Relaxed structures from a DFT study of N on O's site in Y2O3 (Ia-3)

They can include metastable forms and reference structures, such as a clean host or a free molecule. Learned potentials proposed many of the starting structures, and made any amorphous part.

A periodic cell (NO95Y64, charge +3, atomic moments summing to 1.5 μB), relaxed in r2SCAN:
160
Lattice="-10.6087 -10.6087 0 -10.6087 0 -10.6087 0 -10.6087 -10.6087" pbc="T T T"
O -12.098 -11.982 -20.176
O -14.871 -14.421 -19.84
O -17.28 -16.964 -19.734
Y -13.6 -15.915 -18.558
Y -12.954 -10.622 -18.614
Y -15.913 -13.261 -18.227
Y -10.607 -7.957 -18.241
O -17.285 -14.868 -17.408
O -14.54 -11.655 -17.408
O -16.915 -19.715 -17.321
O -14.877 -17.402 -17.296
O -11.675 -12.134 -17.315
O -9.21 -9.543 -17.324
O -19.707 -17.252 -17.002
O -14.416 -14.535 -16.96
O -12.116 -9.272 -17.001
Y -18.419 -18.817 -16.065
Y -10.673 -10.738 -16.049
Y -13.267 -18.227 -15.911
Y -15.891 -15.893 -15.91
Y -10.614 -15.905 -15.909
Y -18.531 -13.589 -15.907
Y -13.296 -12.935 -15.906
O -14.471 -19.844 -14.867
O -17.397 -17.266 -14.886
O -12.101 -14.52 -14.86
O -9.115 -11.872 -14.861
O -14.426 -9.256 -14.887
N -10.259 -8.354 -14.942
O -11.113 -7.407 -14.828
O -11.655 -17.4 -14.541
O -19.852 -14.903 -14.45
O -16.957 -14.412 -14.526
O -14.868 -12.11 -14.526
O -6.85 -9.506 -14.464
O -14.54 -16.964 -14.411
O -9.222 -14.824 -14.417
O -11.973 -11.621 -14.449
Y -15.924 -18.553 -13.603
Y -10.62 -13.259 -13.594
Y -18.215 -15.896 -13.264
Y -12.918 -15.915 -13.261
Y -13.609 -10.625 -13.264
Y -2.998 -10.609 -13.263
Y -8.208 -10.72 -13.179
Y -13.008 -5.194 -13.179
Y -10.608 -18.566 -12.931
Y -15.912 -13.261 -12.906
Y -5.303 -13.262 -12.918
Y -10.612 -7.952 -12.561
O -11.994 -20.172 -12.113
O -9.222 -16.959 -12.114
O -14.535 -14.87 -12.097
O -17.289 -11.652 -12.097
O -6.663 -11.67 -12.097
O -11.98 -9.587 -12.067
O -9.237 -6.324 -12.066
O -11.648 -14.41 -11.984
O -20.176 -12.114 -11.984
O -9.537 -12.123 -11.968
O -14.859 -9.13 -11.992
O -4.28 -9.117 -11.994
O -6.357 -6.784 -11.993
O -11.679 -3.791 -11.968
O -12.099 -17.288 -11.657
O -17.414 -14.532 -11.651
O -6.791 -14.538 -11.652
O -14.411 -11.99 -11.651
O -3.816 -11.984 -11.652
O -9.093 -9.243 -11.729
O -12.126 -6.667 -11.718
Y -7.953 -18.236 -10.628
Y -15.908 -15.901 -10.614
Y -10.606 -15.924 -10.622
Y -5.321 -15.915 -10.593
Y -13.265 -13.613 -10.613
Y -7.943 -12.953 -10.571
Y -18.559 -12.909 -10.613
Y -10.618 -10.674 -10.57
Y -15.917 -10.621 -10.614
Y -5.286 -10.607 -10.593
Y -13.304 -8.331 -10.58
Y -2.654 -8.287 -10.627
Y -7.913 -7.583 -10.582
Y -10.597 -5.238 -10.567
Y -13.272 -2.961 -10.571
O -9.118 -14.54 -9.568
O -12.101 -11.996 -9.56
O -17.398 -9.234 -9.566
O -6.815 -9.233 -9.583
O -14.402 -6.681 -9.583
O -3.818 -6.68 -9.567
O -9.114 -3.917 -9.559
O -9.557 -17.416 -9.237
O -14.867 -14.423 -9.226
O -16.957 -12.099 -9.225
O -6.345 -12.102 -9.231
O -11.635 -9.119 -9.248
O -1.049 -9.108 -9.237
O -9.58 -6.795 -9.248
O -11.981 -14.889 -9.102
O -9.231 -11.663 -9.11
O -14.524 -9.573 -9.119
O -3.937 -9.558 -9.125
O -6.692 -6.341 -9.119
O -11.984 -4.249 -9.108
O -9.234 -1.023 -9.101
Y -10.62 -13.26 -8.314
Y -15.887 -7.95 -8.328
Y -5.328 -7.962 -8.326
Y -10.594 -2.654 -8.313
Y -8.263 -15.9 -8.005
Y -18.211 -10.62 -7.975
Y -3 -5.297 -7.975
Y -12.917 -10.615 -7.937
Y -7.616 -10.608 -7.949
Y -8.298 -5.3 -7.936
Y -10.608 -7.957 -7.604
Y -5.302 -2.654 -7.615
O -14.537 -11.655 -6.777
O -9.229 -9.566 -6.792
O -11.988 -6.348 -6.792
O -6.678 -4.26 -6.777
O -9.543 -14.389 -6.706
O -11.659 -12.129 -6.676
O -6.34 -9.12 -6.687
O -4.298 -6.809 -6.711
O -1.393 -6.376 -6.725
O -9.556 -3.785 -6.676
O -6.8 -11.988 -6.351
O -3.804 -3.935 -6.352
O -6.801 -1.371 -6.352
O -12.105 -9.241 -6.343
O -9.111 -6.673 -6.343
Y -2.79 -7.703 -5.454
Y -10.545 -15.789 -5.441
Y -13.264 -12.932 -5.304
Y -10.602 -10.617 -5.3
Y -5.325 -10.628 -5.302
Y -7.949 -8.296 -5.302
Y -5.298 -5.288 -5.306
Y -7.95 -2.983 -5.304
Y -5.307 -0.019 -5.306
O -9.115 -12.003 -4.252
O -6.745 -6.679 -4.259
O -1.492 -4.042 -4.253
O -9.561 -9.123 -3.932
O -3.759 -6.407 -3.854
O -6.332 -3.808 -3.929
O -4.274 -1.497 -3.929
O -11.993 -11.699 -3.808
O -6.675 -9.559 -3.802
Y -10.596 -13.265 -2.987
Y -5.291 -7.969 -2.995
Y -8.297 -10.608 -2.652
Y -7.608 -5.305 -2.654
O -3.943 -4.244 -1.488
O -6.326 -6.796 -1.385
O -9.117 -9.235 -1.049
Y -10.61 -10.599 -0.014

A periodic cell (NO95Y64, atomic moments summing to 0.7 μB), relaxed in r2SCAN:
160
Lattice="-10.6087 -10.6087 0 -10.6087 0 -10.6087 0 -10.6087 -10.6087" pbc="T T T"
O -12.1 -11.983 -20.178
O -14.872 -14.418 -19.839
O -17.291 -16.957 -19.723
Y -13.606 -15.912 -18.563
Y -12.919 -10.609 -18.569
Y -15.913 -13.258 -18.222
Y -10.603 -7.958 -18.224
O -17.288 -14.868 -17.406
O -14.536 -11.648 -17.406
O -9.218 -9.559 -17.437
O -16.919 -19.748 -17.311
O -14.871 -17.405 -17.289
O -11.662 -12.118 -17.304
O -19.715 -17.285 -16.971
O -14.417 -14.531 -16.959
O -12.091 -9.24 -16.956
Y -7.902 -8.272 -15.96
Y -13.259 -18.221 -15.912
Y -15.902 -15.902 -15.907
Y -10.608 -15.911 -15.912
Y -18.562 -13.606 -15.912
Y -13.263 -12.918 -15.911
Y -15.912 -10.61 -15.909
Y -10.594 -10.643 -15.945
Y -10.597 -5.317 -15.903
O -14.418 -19.842 -14.87
O -17.378 -17.281 -14.875
O -12.101 -14.537 -14.869
O -9.105 -11.991 -14.868
O -14.418 -9.231 -14.868
N -9.581 -9.033 -14.552
O -11.647 -17.408 -14.535
O -16.956 -14.417 -14.531
O -14.869 -12.101 -14.532
O -11.651 -6.801 -14.516
O -14.525 -16.957 -14.417
O -19.834 -14.872 -14.418
O -9.227 -14.871 -14.419
O -11.984 -11.662 -14.429
O -6.68 -9.566 -14.427
Y -15.908 -18.564 -13.606
Y -10.606 -13.261 -13.605
Y -18.221 -15.921 -13.262
Y -12.911 -15.914 -13.259
Y -13.592 -10.606 -13.262
Y -8.291 -10.609 -13.263
Y -2.995 -10.61 -13.26
Y -12.922 -5.295 -13.256
Y -10.606 -18.566 -12.916
Y -15.909 -13.261 -12.915
Y -5.306 -13.261 -12.918
Y -10.628 -7.92 -12.845
O -11.985 -20.176 -12.103
O -9.228 -16.957 -12.103
O -14.53 -14.872 -12.101
O -17.289 -11.654 -12.102
O -6.696 -11.642 -12.116
O -12.001 -9.564 -12.069
O -9.227 -6.317 -12.063
O -11.648 -14.418 -11.985
O -20.171 -12.103 -11.987
O -9.563 -12.097 -11.989
O -14.872 -9.118 -11.986
O -4.259 -9.115 -11.987
O -6.344 -6.799 -11.986
O -11.654 -3.801 -11.983
O -12.098 -17.292 -11.651
O -17.402 -14.539 -11.652
O -6.799 -14.53 -11.651
O -14.412 -11.989 -11.653
O -3.82 -11.985 -11.651
O -9.112 -9.226 -11.658
O -12.132 -6.653 -11.62
Y -7.954 -18.221 -10.61
Y -15.908 -15.914 -10.608
Y -10.606 -15.913 -10.61
Y -5.305 -15.911 -10.608
Y -13.258 -13.608 -10.606
Y -18.561 -12.92 -10.61
Y -7.961 -12.914 -10.609
Y -21.214 -10.609 -10.609
Y -15.909 -10.613 -10.613
Y -10.611 -10.612 -10.606
Y -5.307 -10.602 -10.611
Y -13.269 -8.304 -10.597
Y -2.65 -8.301 -10.61
Y -7.952 -7.603 -10.602
Y -10.611 -5.288 -10.592
Y -13.264 -2.991 -10.607
O -9.116 -14.53 -9.568
O -12.1 -11.991 -9.562
O -17.401 -9.232 -9.573
O -6.798 -9.228 -9.565
O -14.425 -6.68 -9.561
O -3.807 -6.685 -9.563
O -9.11 -3.924 -9.557
O -9.564 -17.404 -9.235
O -14.865 -14.425 -9.227
O -16.948 -12.11 -9.234
O -6.348 -12.1 -9.236
O -11.648 -9.117 -9.223
O -1.043 -9.115 -9.232
O -9.565 -6.796 -9.222
O -11.983 -14.874 -9.113
O -9.23 -11.652 -9.113
O -14.531 -9.572 -9.115
O -3.928 -9.567 -9.119
O -6.678 -6.345 -9.112
O -11.991 -4.251 -9.107
O -9.225 -1.046 -9.119
Y -10.608 -13.263 -8.296
Y -15.904 -7.958 -8.308
Y -5.301 -7.956 -8.298
Y -10.606 -2.652 -8.303
Y -8.299 -15.905 -7.962
Y -18.209 -10.616 -7.965
Y -12.912 -10.611 -7.952
Y -7.612 -10.607 -7.955
Y -8.298 -5.305 -7.951
Y -2.99 -5.31 -7.952
Y -10.606 -7.957 -7.607
Y -5.299 -2.659 -7.611
O -14.528 -11.661 -6.797
O -9.228 -9.567 -6.794
O -1.372 -6.351 -6.788
O -11.986 -6.348 -6.797
O -6.677 -4.267 -6.795
O -9.566 -14.422 -6.678
O -11.647 -12.103 -6.68
O -6.346 -9.116 -6.681
O -4.253 -6.805 -6.678
O -9.561 -3.808 -6.68
O -6.797 -11.986 -6.348
O -12.1 -9.232 -6.342
O -9.113 -6.683 -6.341
O -3.806 -3.931 -6.345
O -6.793 -1.387 -6.348
Y -13.254 -12.922 -5.304
Y -10.606 -10.611 -5.301
Y -7.954 -8.303 -5.301
Y -2.64 -7.62 -5.296
Y -5.297 -5.311 -5.303
Y -7.948 -3.003 -5.303
Y -5.296 -0.011 -5.306
O -9.112 -11.988 -4.26
O -6.794 -6.685 -4.26
O -1.487 -3.931 -4.261
O -9.563 -9.117 -3.924
O -6.341 -3.816 -3.925
O -4.256 -1.5 -3.925
O -11.985 -11.655 -3.809
O -6.682 -9.566 -3.809
O -3.921 -6.35 -3.808
Y -10.605 -13.263 -2.996
Y -5.301 -7.959 -2.994
Y -8.298 -10.61 -2.651
Y -7.609 -5.306 -2.651
O -3.93 -4.255 -1.494
O -6.345 -6.795 -1.378
O -9.113 -9.23 -1.043

A periodic cell (NO95Y64, charge +2, atomic moments summing to 0.7 μB), relaxed in r2SCAN:
160
Lattice="-10.6087 -10.6087 0 -10.6087 0 -10.6087 0 -10.6087 -10.6087" pbc="T T T"
O -12.093 -11.984 -20.186
O -14.874 -14.419 -19.84
O -17.285 -16.963 -19.742
Y -13.604 -15.913 -18.558
Y -12.948 -10.618 -18.619
Y -10.606 -7.962 -18.252
Y -15.914 -13.26 -18.225
O -17.29 -14.867 -17.417
O -14.539 -11.653 -17.417
O -9.218 -9.573 -17.42
O -16.948 -19.712 -17.31
O -14.875 -17.406 -17.297
O -11.66 -12.099 -17.31
O -19.692 -17.263 -17.035
O -14.42 -14.534 -16.958
O -12.14 -9.258 -17.039
Y -10.666 -10.646 -16.023
Y -7.908 -8.24 -16.033
Y -13.27 -18.224 -15.911
Y -15.908 -15.905 -15.918
Y -10.613 -15.9 -15.911
Y -18.543 -13.599 -15.914
Y -13.28 -12.919 -15.918
O -14.47 -19.844 -14.874
O -17.417 -17.282 -14.896
O -12.101 -14.517 -14.87
O -9.116 -11.859 -14.868
O -14.414 -9.246 -14.889
N -10.177 -8.453 -14.84
O -11.103 -7.416 -14.794
O -11.655 -17.398 -14.544
O -16.959 -14.419 -14.534
O -14.865 -12.105 -14.534
O -11.979 -11.62 -14.452
O -6.835 -9.524 -14.458
O -14.548 -16.964 -14.416
O -19.844 -14.9 -14.442
O -9.223 -14.818 -14.419
Y -15.939 -18.56 -13.616
Y -10.622 -13.241 -13.607
Y -18.22 -15.91 -13.263
Y -12.921 -15.91 -13.27
Y -13.6 -10.616 -13.264
Y -3.004 -10.611 -13.269
Y -8.237 -10.686 -13.178
Y -12.998 -5.209 -13.175
Y -10.609 -18.565 -12.935
Y -15.911 -13.263 -12.919
Y -5.31 -13.255 -12.919
Y -10.605 -7.957 -12.632
O -11.994 -20.173 -12.126
O -9.223 -16.957 -12.126
O -14.535 -14.87 -12.102
O -17.288 -11.655 -12.107
O -6.678 -11.661 -12.102
O -11.652 -14.406 -11.998
O -20.172 -12.115 -12
O -9.551 -12.117 -11.969
O -11.989 -9.591 -12.048
O -14.863 -9.124 -11.993
O -4.281 -9.118 -12.003
O -6.353 -6.792 -11.993
O -9.229 -6.316 -12.049
O -11.674 -3.787 -11.967
O -12.102 -17.285 -11.666
O -17.408 -14.537 -11.659
O -6.795 -14.534 -11.653
O -14.412 -11.99 -11.659
O -3.821 -11.982 -11.652
O -9.085 -9.249 -11.683
O -12.146 -6.653 -11.704
Y -7.954 -18.232 -10.634
Y -15.906 -15.905 -10.615
Y -10.608 -15.917 -10.632
Y -5.319 -15.915 -10.596
Y -13.264 -13.61 -10.616
Y -18.559 -12.917 -10.621
Y -7.953 -12.942 -10.578
Y -10.619 -10.655 -10.565
Y -15.914 -10.621 -10.619
Y -5.296 -10.601 -10.599
Y -13.296 -8.322 -10.584
Y -2.655 -8.29 -10.635
Y -7.924 -7.585 -10.579
Y -10.605 -5.255 -10.569
Y -13.271 -2.964 -10.575
O -9.124 -14.535 -9.574
O -12.105 -11.996 -9.552
O -17.398 -9.233 -9.579
O -6.806 -9.229 -9.571
O -14.414 -6.679 -9.574
O -3.813 -6.682 -9.57
O -9.114 -3.92 -9.558
O -9.563 -17.412 -9.258
O -1.047 -9.109 -9.26
O -14.866 -14.424 -9.23
O -16.951 -12.11 -9.239
O -6.347 -12.101 -9.233
O -11.645 -9.116 -9.23
O -9.577 -6.792 -9.23
O -11.984 -14.885 -9.119
O -9.234 -11.668 -9.1
O -14.533 -9.572 -9.114
O -3.936 -9.559 -9.136
O -6.683 -6.339 -9.111
O -11.987 -4.243 -9.101
O -9.227 -1.037 -9.13
Y -10.623 -13.27 -8.303
Y -15.904 -7.954 -8.317
Y -5.312 -7.96 -8.315
Y -10.593 -2.642 -8.308
Y -8.273 -15.902 -8.008
Y -18.214 -10.618 -7.986
Y -2.993 -5.303 -7.973
Y -12.922 -10.613 -7.936
Y -7.615 -10.607 -7.949
Y -8.297 -5.298 -7.937
Y -10.61 -7.955 -7.599
Y -5.302 -2.655 -7.619
O -14.54 -11.657 -6.777
O -9.23 -9.565 -6.791
O -1.381 -6.358 -6.762
O -11.989 -6.345 -6.791
O -6.676 -4.259 -6.776
O -9.56 -14.421 -6.693
O -11.662 -12.125 -6.674
O -6.343 -9.117 -6.686
O -4.267 -6.815 -6.695
O -9.556 -3.786 -6.676
O -3.804 -3.935 -6.356
O -6.801 -1.374 -6.361
O -6.799 -11.987 -6.348
O -12.106 -9.239 -6.335
O -9.111 -6.672 -6.336
Y -10.537 -15.869 -5.4
Y -2.712 -7.685 -5.415
Y -13.264 -12.938 -5.304
Y -10.605 -10.619 -5.301
Y -5.313 -10.619 -5.306
Y -7.948 -8.297 -5.302
Y -5.289 -5.295 -5.309
Y -7.953 -2.974 -5.305
Y -5.322 -0.011 -5.311
O -9.117 -12.003 -4.261
O -6.748 -6.678 -4.263
O -1.487 -4.053 -4.258
O -9.562 -9.123 -3.934
O -6.333 -3.807 -3.932
O -4.276 -1.498 -3.932
O -11.995 -11.702 -3.81
O -6.671 -9.557 -3.806
O -3.773 -6.394 -3.843
Y -10.597 -13.275 -2.996
Y -5.282 -7.964 -3.002
Y -8.295 -10.611 -2.66
Y -7.607 -5.3 -2.66
O -3.943 -4.24 -1.49
O -6.328 -6.792 -1.392
O -9.115 -9.235 -1.058
Y -10.607 -10.604 -0.023

A periodic cell (NO47Y32, charge +3, net moment 2 μB), relaxed in HSE06:
80
Lattice="0 0 -10.6087 0 10.6087 0 10.6087 0 0" pbc="T T T"
Y 7.904 2.291 -10.592
Y 2.695 3.021 -10.595
Y 5.29 5.319 -10.593
Y 0.006 5.368 -10.571
Y 7.936 7.64 -10.572
Y 2.665 8.281 -10.57
Y 5.309 10.604 -10.595
Y 10.593 10.553 -10.576
O 3.8 1.382 -9.575
O 6.798 3.931 -9.576
O 1.485 6.693 -9.554
O 9.116 9.229 -9.554
O 9.569 1.496 -9.247
O 1.033 3.814 -9.247
O 6.347 6.795 -9.218
O 4.254 9.127 -9.217
O 6.681 1.048 -9.131
O 3.918 4.264 -9.131
O 9.231 6.348 -9.092
O 1.369 9.578 -9.093
Y 5.302 2.657 -8.355
Y 10.606 7.961 -8.327
Y 2.338 5.327 -7.98
Y 7.607 5.312 -7.962
Y 2.996 10.605 -7.962
Y 8.261 10.596 -7.98
Y 10.603 2.656 -7.614
Y 5.299 7.959 -7.61
O 3.928 6.359 -6.769
O 6.672 9.56 -6.77
O 1.394 1.074 -6.699
O 4.304 1.502 -6.715
O 6.299 3.81 -6.711
O 9.209 4.236 -6.706
O 1.062 6.851 -6.693
O 9.534 9.068 -6.695
O 9.091 1.332 -6.385
O 1.51 3.978 -6.385
O 6.802 6.68 -6.354
O 3.8 9.239 -6.353
Y 2.81 2.405 -5.454
Y 7.798 2.909 -5.452
Y 0.059 5.445 -5.435
Y 10.54 10.469 -5.436
Y 5.326 5.35 -5.298
Y 2.685 7.642 -5.294
Y 7.913 8.277 -5.291
Y 5.276 10.572 -5.3
O 6.727 1.356 -4.271
N 0.345 2.262 -4.303
O 3.874 3.957 -4.271
O 10.113 3.194 -4.194
O 9.12 6.587 -4.236
O 1.482 9.334 -4.235
O 4.266 6.813 -3.915
O 6.332 9.111 -3.916
O 3.756 1.115 -3.846
O 6.842 4.196 -3.845
O 1.371 6.37 -3.841
O 9.229 9.55 -3.841
Y 5.3 2.657 -2.994
Y 10.604 7.961 -2.979
Y 3.006 5.328 -2.652
Y 7.595 10.592 -2.652
Y 8.206 5.42 -2.567
Y 2.396 10.5 -2.564
Y 5.302 7.959 -2.291
Y 10.598 2.663 -1.925
O 9.22 1.027 -1.457
O 1.378 4.289 -1.455
O 6.664 6.37 -1.477
O 3.938 9.549 -1.477
O 6.333 1.479 -1.391
O 4.266 3.835 -1.391
O 9.533 6.831 -1.357
O 1.068 9.088 -1.356
O 1.506 1.363 -1.116
O 9.09 3.954 -1.104
O 3.809 6.689 -1.038
O 6.79 9.233 -1.037

A periodic cell (NO47Y32, charge +2, net moment 1 μB), relaxed in HSE06:
80
Lattice="0 0 -10.6087 0 10.6087 0 10.6087 0 0" pbc="T T T"
Y 5.306 0.001 -10.6
Y 7.915 2.301 -10.601
Y 2.682 3.017 -10.595
Y 5.293 5.316 -10.593
Y 0.001 5.354 -10.583
Y 7.938 7.646 -10.572
Y 2.657 8.28 -10.579
Y 10.595 10.572 -10.577
O 3.809 1.384 -9.572
O 6.794 3.933 -9.566
O 1.477 6.694 -9.554
O 9.119 9.228 -9.552
O 9.563 1.502 -9.247
O 1.03 3.819 -9.245
O 6.346 6.797 -9.22
O 4.259 9.118 -9.229
O 6.673 1.05 -9.133
O 3.925 4.265 -9.128
O 9.227 6.357 -9.101
O 1.374 9.559 -9.108
Y 5.3 2.656 -8.327
Y 10.604 7.963 -8.302
Y 2.334 5.326 -7.983
Y 7.612 5.312 -7.956
Y 2.995 10.606 -7.968
Y 8.261 10.599 -7.983
Y 10.606 2.653 -7.613
Y 5.3 7.96 -7.61
O 1.389 1.042 -6.787
O 3.927 6.359 -6.775
O 6.67 9.562 -6.776
O 4.267 1.508 -6.698
O 6.334 3.801 -6.695
O 9.22 4.258 -6.736
O 1.052 6.819 -6.677
O 9.543 9.107 -6.684
O 9.066 1.349 -6.414
O 1.526 3.969 -6.41
O 6.796 6.682 -6.351
O 3.805 9.238 -6.355
Y 2.711 2.379 -5.415
Y 7.875 2.925 -5.407
Y 0.071 5.369 -5.39
Y 10.543 10.566 -5.403
Y 5.321 5.329 -5.305
Y 2.675 7.644 -5.297
Y 7.928 8.284 -5.3
Y 5.274 10.59 -5.304
O 6.742 1.365 -4.275
O 3.853 3.945 -4.279
N 0.425 2.157 -4.217
O 10.12 3.189 -4.175
O 9.123 6.579 -4.242
O 1.481 9.348 -4.245
O 4.266 6.804 -3.92
O 6.335 9.116 -3.92
O 3.777 1.097 -3.837
O 6.821 4.214 -3.832
O 1.381 6.38 -3.829
O 9.221 9.546 -3.837
Y 5.296 2.655 -3.005
Y 10.603 7.966 -2.99
Y 3.001 5.316 -2.651
Y 7.602 10.604 -2.653
Y 8.209 5.414 -2.561
Y 2.375 10.527 -2.563
Y 5.296 7.965 -2.3
Y -0.001 2.656 -2.023
O 6.664 6.377 -1.477
O 3.926 9.555 -1.484
O 9.214 1.023 -1.447
O 6.33 1.485 -1.394
O 4.269 3.83 -1.391
O 1.385 4.294 -1.448
O 9.534 6.84 -1.361
O 1.058 9.093 -1.365
O 1.515 1.358 -1.083
O 9.072 3.967 -1.106
O 3.811 6.687 -1.042
O 6.787 9.236 -1.043

A periodic cell (NO47Y32, charge +1, net moment 2 μB), relaxed in HSE06:
80
Lattice="0 0 -10.6087 0 10.6087 0 10.6087 0 0" pbc="T T T"
Y 7.937 2.29 -10.594
Y 0.004 5.325 -10.586
Y 2.656 8.288 -10.596
Y 5.308 10.603 -10.607
O 3.798 1.373 -9.582
O 6.796 3.921 -9.568
O 1.488 6.69 -9.559
O 9.124 9.229 -9.581
O 9.572 1.483 -9.229
O 1.042 3.805 -9.232
O 6.349 6.787 -9.233
O 4.255 9.117 -9.229
O 6.681 1.038 -9.13
O 3.921 4.256 -9.131
O 9.227 6.351 -9.115
O 1.375 9.576 -9.113
Y 5.314 2.659 -8.329
Y 10.606 7.945 -8.316
Y 2.313 5.312 -7.966
Y 7.614 5.296 -7.957
Y 3.004 10.597 -7.961
Y 8.284 10.597 -7.98
Y 0.005 2.644 -7.599
Y 5.304 7.947 -7.618
O 9.236 4.24 -6.785
O 3.926 6.347 -6.791
O 6.681 9.552 -6.797
O 1.397 1.047 -6.714
O 4.307 1.474 -6.725
O 6.348 3.805 -6.686
O 1.044 6.803 -6.683
O 9.534 9.082 -6.705
O 9.117 1.345 -6.359
O 1.513 3.937 -6.371
O 6.796 6.676 -6.357
O 3.815 9.226 -6.356
Y 2.8 2.394 -5.415
Y 10.542 10.489 -5.388
Y 7.956 2.98 -5.306
Y 0.013 5.303 -5.305
Y 5.327 5.319 -5.302
Y 2.662 7.611 -5.31
Y 7.928 8.276 -5.302
Y 5.31 10.59 -5.31
O 6.78 1.372 -4.258
O 3.849 3.949 -4.266
O 9.118 6.667 -4.26
O 1.49 9.28 -4.258
N 0.997 1.638 -4.041
O 9.597 3.778 -3.912
O 4.262 6.8 -3.924
O 6.344 9.111 -3.925
O 3.879 1.064 -3.847
O 6.705 4.25 -3.816
O 1.382 6.369 -3.817
O 9.221 9.543 -3.83
Y 5.309 2.656 -2.996
Y 10.606 7.95 -2.991
Y 2.997 5.312 -2.652
Y 8.295 5.319 -2.655
Y 7.606 10.606 -2.654
Y 2.37 10.544 -2.617
Y 5.313 7.941 -2.306
Y 10.526 2.727 -2.2
O 9.211 1.051 -1.471
O 1.365 4.285 -1.471
O 6.688 6.344 -1.497
O 3.927 9.555 -1.493
O 6.337 1.484 -1.381
O 4.252 3.817 -1.388
O 9.563 6.797 -1.379
O 1.063 9.109 -1.375
O 1.485 1.39 -1.161
O 9.108 3.932 -1.025
O 3.817 6.684 -1.044
O 6.79 9.225 -1.048
Y 2.654 3.003 -0.012
Y 5.306 5.302 -0.004
Y 7.951 7.607 0
Y 10.604 10.601 -0.007

A periodic cell (NO47Y32, net moment 1 μB), relaxed in HSE06:
80
Lattice="0 0 -10.6087 0 10.6087 0 10.6087 0 0" pbc="T T T"
Y 7.939 2.306 -10.606
Y 10.596 5.324 -10.6
O 3.808 1.386 -9.578
O 6.781 3.93 -9.565
O 1.483 6.695 -9.567
O 9.111 9.235 -9.574
O 9.556 1.496 -9.231
O 1.033 3.823 -9.232
O 6.341 6.797 -9.235
O 4.257 9.119 -9.245
O 6.675 1.044 -9.129
O 3.915 4.265 -9.124
O 9.217 6.361 -9.116
O 1.374 9.567 -9.128
Y 5.304 2.657 -8.316
Y 10.602 7.96 -8.312
Y 3.001 -0.001 -7.971
Y 8.295 0.002 -7.964
Y 2.297 5.315 -7.964
Y 7.603 5.306 -7.959
Y 10.605 2.654 -7.614
Y 5.298 7.958 -7.617
O 1.384 1.054 -6.83
O 9.223 4.261 -6.792
O 3.921 6.349 -6.8
O 6.678 9.564 -6.802
O 4.285 1.474 -6.71
O 6.345 3.814 -6.686
O 1.036 6.8 -6.687
O 9.546 9.105 -6.703
O 9.12 1.373 -6.352
O 1.491 3.936 -6.366
O 6.79 6.688 -6.358
O 3.807 9.226 -6.358
Y 2.696 2.338 -5.357
Y 7.959 2.996 -5.303
Y 0 5.298 -5.301
Y 5.31 5.313 -5.307
Y 2.651 7.606 -5.31
Y 7.949 8.303 -5.309
Y 0.004 10.575 -5.343
Y 5.301 10.604 -5.312
O 6.788 1.38 -4.264
O 3.833 3.939 -4.274
O 9.115 6.683 -4.266
O 1.491 9.23 -4.264
N 1.014 1.58 -3.951
O 9.559 3.814 -3.914
O 4.256 6.799 -3.928
O 6.343 9.119 -3.929
O 3.913 1.05 -3.829
O 6.686 4.263 -3.817
O 1.377 6.351 -3.818
O 9.223 9.556 -3.83
Y 5.299 2.656 -3.008
Y 10.602 7.961 -3.005
Y 2.308 0.001 -2.656
Y 7.612 0.005 -2.661
Y 2.993 5.3 -2.66
Y 8.293 5.317 -2.654
Y 5.297 7.96 -2.312
Y 10.579 2.693 -2.242
O 9.204 1.051 -1.467
O 1.373 4.295 -1.463
O 6.674 6.357 -1.497
O 3.904 9.576 -1.51
O 6.336 1.494 -1.388
O 4.254 3.819 -1.387
O 9.554 6.81 -1.382
O 1.039 9.125 -1.387
O 1.482 1.39 -1.061
O 3.806 6.69 -1.053
O 6.782 9.235 -1.053
O 9.083 3.956 -1.02
Y 5.297 0.007 -0.011
Y 10.598 0.003 -0.006
Y 2.646 3.013 -0.003
Y 5.296 5.311 -0.005
Y 7.945 7.618 -0.004
Y 2.642 8.307 -0.008

A periodic cell (NO47Y32, charge -1), relaxed in HSE06:
80
Lattice="0 0 -10.6087 0 10.6087 0 10.6087 0 0" pbc="T T T"
Y 2.644 2.999 -10.606
O 3.826 1.38 -9.573
O 6.792 3.922 -9.561
O 1.488 6.685 -9.574
O 9.118 9.224 -9.577
O 9.562 1.493 -9.233
O 1.037 3.821 -9.233
O 6.346 6.792 -9.232
O 4.265 9.112 -9.234
O 6.687 1.041 -9.125
O 3.925 4.261 -9.118
O 9.226 6.345 -9.121
O 1.384 9.552 -9.127
Y 5.304 2.643 -8.306
Y 10.604 7.959 -8.307
Y 3.005 0.003 -7.963
Y 2.3 5.305 -7.964
Y 7.607 5.304 -7.957
Y 8.313 10.602 -7.958
Y 0.005 2.646 -7.612
Y 5.306 7.956 -7.609
O 1.381 1.042 -6.858
O 9.227 4.263 -6.799
O 3.927 6.343 -6.803
O 6.683 9.562 -6.805
O 4.285 1.461 -6.703
O 6.351 3.811 -6.686
O 1.046 6.795 -6.691
O 9.548 9.104 -6.705
O 9.102 1.387 -6.374
O 1.491 3.939 -6.372
O 6.794 6.681 -6.352
O 3.815 9.219 -6.354
Y 0.032 0.049 -5.274
Y 5.306 0 -5.307
Y 2.62 2.298 -5.29
Y 7.97 3.003 -5.301
Y 0.002 5.29 -5.302
Y 5.303 5.298 -5.306
Y 2.649 7.603 -5.305
Y 7.97 8.309 -5.316
O 6.812 1.38 -4.266
O 3.826 3.928 -4.261
O 9.123 6.689 -4.27
O 1.49 9.191 -4.271
N 1.049 1.507 -3.937
O 9.531 3.854 -3.917
O 4.262 6.791 -3.929
O 6.351 9.11 -3.928
O 3.973 1.03 -3.811
O 6.678 4.265 -3.817
O 1.384 6.329 -3.819
O 9.22 9.547 -3.816
Y 5.308 2.646 -3.008
Y 0.007 7.962 -3.014
Y 2.276 0.045 -2.694
Y 3.001 5.288 -2.657
Y 8.304 5.305 -2.655
Y 7.618 10.607 -2.66
Y 0.024 2.626 -2.341
Y 5.295 7.963 -2.309
O 9.215 1.034 -1.479
O 1.388 4.272 -1.48
O 6.675 6.353 -1.492
O 3.933 9.558 -1.485
O 6.348 1.489 -1.385
O 4.264 3.805 -1.379
O 9.562 6.801 -1.387
O 1.035 9.117 -1.387
O 1.49 1.38 -0.99
O 9.091 3.945 -1.029
O 3.811 6.677 -1.046
O 6.8 9.225 -1.05
Y 0.005 0.005 -0.007
Y 7.962 2.302 -0.009
Y 5.304 5.299 -0.005
Y 10.604 5.3 -0.013
Y 7.958 7.605 -0.004
Y 2.648 8.313 -0.019
Y 5.303 10.605 -0.013
